Au3Ag3In2 (Pmm2)

Au3Ag3In2 was derived from Au3Ag3Sn2 (Pmm2; itself made from Ag3Sn by substitution) by replacing Sn by In.

Method
We optimised the atoms and lattice with plane-wave PBEsol in VASP, keeping the symmetry. For comparison we relaxed it with the machine-learned potential PET-MAD-S 1.6.

Computing times, on virtual CPUs of a shared server
Method | k-points | One run
PBEsol (VASP) | 12×4×7 | 4 min on 2 CPUs
PET-MAD-S 1.6 | n/a | under 1 s on 1 CPU
One run is the wall time to compute the 8-atom cell from scratch, at fixed geometry with those k-points, plus any analysis of its bands, orbitals and charges, which differs between methods.

The density of states is a broadened average over interpolated bands, and can be 20% or more from the value at the Fermi level itself.

Structure
The crystal is orthorhombic (Pmm2). Its primitive cell in POSCAR format:
Au3Ag3In2
1.0
0 3.0137 0
9.2449 0 0
0 0 -5.2131
Ag In Au
3 2 3
Direct
0.5 0.259 0.8324
0.5 0.741 0.8324
0.5 0.5 0.4955
0 0 0.9992
0.5 0 0.503
0 0.5 0.0048
0 0.2512 0.333
0 0.7488 0.333

Stability
At 0 K, PET-MAD-S 1.6 finds no imaginary vibration in a supercell of 64 atoms.

Properties
Formation energy (eV/atom): PBEsol gives −0.022, PET-MAD-S 1.6 gives −0.020
Volume per atom (Å³): PBEsol gives 18.16, PET-MAD-S 1.6 gives 18.92
Bulk modulus (GPa): PET-MAD-S 1.6 gives 79
Density of states at E_F (states/eV per atom): PBEsol gives 0.26

It has no band gap in PBEsol.